Tetragonal KScHf2O6 from first principles

KScHf2O6 was modelled from KScTi2O6 (I-42m; itself made from SrTiO3 by substitution) by replacing Ti by Hf.

How was it computed?
We optimised the atoms and lattice with plane-wave PBEsol in Quantum ESPRESSO, keeping the symmetry. We then ran rSCAN (GPAW) on the result. For comparison we relaxed it with the machine-learned potential MACE-MPA-0.

Computing times, on virtual CPUs of a shared server
Method | k-points | One run
PBEsol (Quantum ESPRESSO) | 8×8×8 | 2.2 min on 4 CPUs
rSCAN (GPAW) | 8×8×8 | not given
MACE-MPA-0 | n/a | under 1 s on 1 CPU
One run is the wall time to compute the 10-atom cell from scratch, at fixed geometry with those k-points, plus any analysis of its bands, orbitals and charges, which differs between methods.

A machine-learned potential finds that this structure, once disturbed, distorts and gains at least 87 meV per atom.

Where are the atoms?
The crystal is tetragonal (I-42m). Its primitive cell in extended XYZ format, in Å:
10
Lattice="-2.7537 2.7537 4.1026 2.7537 -2.7537 4.1026 2.7537 2.7537 -4.1026" pbc="T T T"
O 1.817 1.817 1.673
O 0.937 -0.937 2.43
O -0.937 0.937 2.43
O 0.937 0.937 5.775
O 0 2.754 0
O 2.754 0 0
K 0 0 0
Sc 0 0 4.103
Hf 0 2.754 2.051
Hf 2.754 0 2.051

Sc has 4 O at 2.13 Å.

What does the calculation predict?
Method | Band gap (eV) | Formation energy (eV/atom) | Volume per atom (Å³) | Harmonic-mean hole mass (m_e)
PBEsol | 3.24 | −3.206 | 12.44 | 1.19
MACE-MPA-0 | n/a | −3.282 | 12.90 | n/a
rSCAN | 3.64 | n/a | n/a | n/a

In PBEsol the valence edge is mainly O p; the conduction edge is mainly Sc d.

What is known of its stability?
At 0 K, MACE-MPA-0 finds it unstable, with imaginary vibration at the zone centre (down to 220i cm⁻¹).